Relaxed structures: NiBi

Superlattices of NiBi and NiSn were built with (0001) interfaces. Each has n planes of Bi and then n of Sn, and n was varied. Each stands free: its atoms and lattice relaxed, so the two kinds of layer share one in-plane lattice. The two pure crystals are given unstrained, in the same structure.

NiBi (P63/mmc), relaxed in optB88-vdW (SIESTA):
{"group": "P6_3/mmc", "cell": {"a": 4.195, "c": 5.236}, "sites": [["Bi", "2d", "1/3", "2/3", 0.75], ["Ni", "2a", 0, 0, 0]]}

Ni2SnBi (P-6m2), 1 + 1 superlattice, relaxed in r2SCAN (our DFT code):
{"group": "P-6m2", "cell": {"a": 4.023, "c": 5.138}, "sites": [["Bi", "1c", "1/3", "2/3", 0], ["Ni", "2i", "2/3", "1/3", 0.2568], ["Sn", "1b", 0, 0, 0.5]]}

Ni2SnBi (P-6m2), 1 + 1 superlattice, relaxed in PBEsol (our DFT code):
{"group": "P-6m2", "cell": {"a": 4.008, "c": 5.092}, "sites": [["Bi", "1c", "1/3", "2/3", 0], ["Ni", "2i", "2/3", "1/3", 0.2564], ["Sn", "1b", 0, 0, 0.5]]}

Ni2SnBi (P-6m2), 1 + 1 superlattice, relaxed in optB88-vdW (SIESTA):
{"group": "P-6m2", "cell": {"a": 4.089, "c": 5.162}, "sites": [["Bi", "1c", "1/3", "2/3", 0], ["Ni", "2i", "2/3", "1/3", 0.2588], ["Sn", "1b", 0, 0, 0.5]]}

Ni2SnBi (P-3m1), 2 + 2 superlattice, relaxed in PBEsol (our DFT code):
{"group": "P-3m1", "cell": {"a": 4.008, "c": 10.19}, "sites": [["Bi", "2d", "1/3", "2/3", 0.8685], ["Ni", "1a", 0, 0, 0], ["Ni", "1b", 0, 0, 0.5], ["Ni", "2c", 0, 0, 0.257], ["Sn", "2d", "1/3", "2/3", 0.382]]}

Ni2SnBi (P-3m1), 2 + 2 superlattice, relaxed in optB88-vdW (SIESTA):
{"group": "P-3m1", "cell": {"a": 4.084, "c": 10.366}, "sites": [["Bi", "2d", "1/3", "2/3", 0.8678], ["Ni", "1a", 0, 0, 0], ["Ni", "1b", 0, 0, 0.5], ["Ni", "2c", 0, 0, 0.2598], ["Sn", "2d", "1/3", "2/3", 0.3825]]}

Ni2SnBi (P-6m2), 3 + 3 superlattice, relaxed in r2SCAN (our DFT code):
{"group": "P-6m2", "cell": {"a": 4.018, "c": 15.491}, "sites": [["Bi", "1b", 0, 0, 0.5], ["Bi", "2h", "1/3", "2/3", 0.3249], ["Ni", "2i", "2/3", "1/3", 0.0804], ["Ni", "2i", "2/3", "1/3", 0.2409], ["Ni", "2i", "2/3", "1/3", 0.412], ["Sn", "1c", "1/3", "2/3", 0], ["Sn", "2g", 0, 0, 0.1578]]}

Ni2SnBi (P-6m2), 3 + 3 superlattice, relaxed in PBEsol (our DFT code):
{"group": "P-6m2", "cell": {"a": 4.005, "c": 15.333}, "sites": [["Bi", "1b", 0, 0, 0.5], ["Bi", "2h", "1/3", "2/3", 0.3256], ["Ni", "2i", "2/3", "1/3", 0.0806], ["Ni", "2i", "2/3", "1/3", 0.2417], ["Ni", "2i", "2/3", "1/3", 0.4125], ["Sn", "1c", "1/3", "2/3", 0], ["Sn", "2g", 0, 0, 0.1585]]}

Ni2SnBi (P-6m2), 3 + 3 superlattice, relaxed in optB88-vdW (SIESTA):
{"group": "P-6m2", "cell": {"a": 4.082, "c": 15.585}, "sites": [["Bi", "1b", 0, 0, 0.5], ["Bi", "2h", "1/3", "2/3", 0.3244], ["Ni", "2i", "2/3", "1/3", 0.0799], ["Ni", "2i", "2/3", "1/3", 0.2394], ["Ni", "2i", "2/3", "1/3", 0.4112], ["Sn", "1c", "1/3", "2/3", 0], ["Sn", "2g", 0, 0, 0.1576]]}

Ni2SnBi (P-3m1), 4 + 4 superlattice, relaxed in r2SCAN (our DFT code):
{"group": "P-3m1", "cell": {"a": 4.02, "c": 20.656}, "sites": [["Bi", "2d", "1/3", "2/3", 0.3035], ["Bi", "2d", "1/3", "2/3", 0.5653], ["Ni", "1a", 0, 0, 0], ["Ni", "1b", 0, 0, 0.5], ["Ni", "2c", 0, 0, 0.1205], ["Ni", "2c", 0, 0, 0.2408], ["Ni", "2c", 0, 0, 0.3691], ["Sn", "2d", "1/3", "2/3", 0.0595], ["Sn", "2d", "1/3", "2/3", 0.8217]]}

Ni2SnBi (P-3m1), 4 + 4 superlattice, relaxed in PBEsol (our DFT code):
{"group": "P-3m1", "cell": {"a": 4.006, "c": 20.451}, "sites": [["Bi", "2d", "1/3", "2/3", 0.3042], ["Bi", "2d", "1/3", "2/3", 0.565], ["Ni", "1a", 0, 0, 0], ["Ni", "1b", 0, 0, 0.5], ["Ni", "2c", 0, 0, 0.1209], ["Ni", "2c", 0, 0, 0.2416], ["Ni", "2c", 0, 0, 0.3696], ["Sn", "2d", "1/3", "2/3", 0.0597], ["Sn", "2d", "1/3", "2/3", 0.821]]}

Ni2SnBi (P-3m1), 4 + 4 superlattice, relaxed in optB88-vdW (SIESTA):
{"group": "P-3m1", "cell": {"a": 4.083, "c": 20.787}, "sites": [["Bi", "2d", "1/3", "2/3", 0.3028], ["Bi", "2d", "1/3", "2/3", 0.5656], ["Ni", "1a", 0, 0, 0], ["Ni", "1b", 0, 0, 0.5], ["Ni", "2c", 0, 0, 0.1198], ["Ni", "2c", 0, 0, 0.2393], ["Ni", "2c", 0, 0, 0.3682], ["Sn", "2d", "1/3", "2/3", 0.0594], ["Sn", "2d", "1/3", "2/3", 0.8222]]}
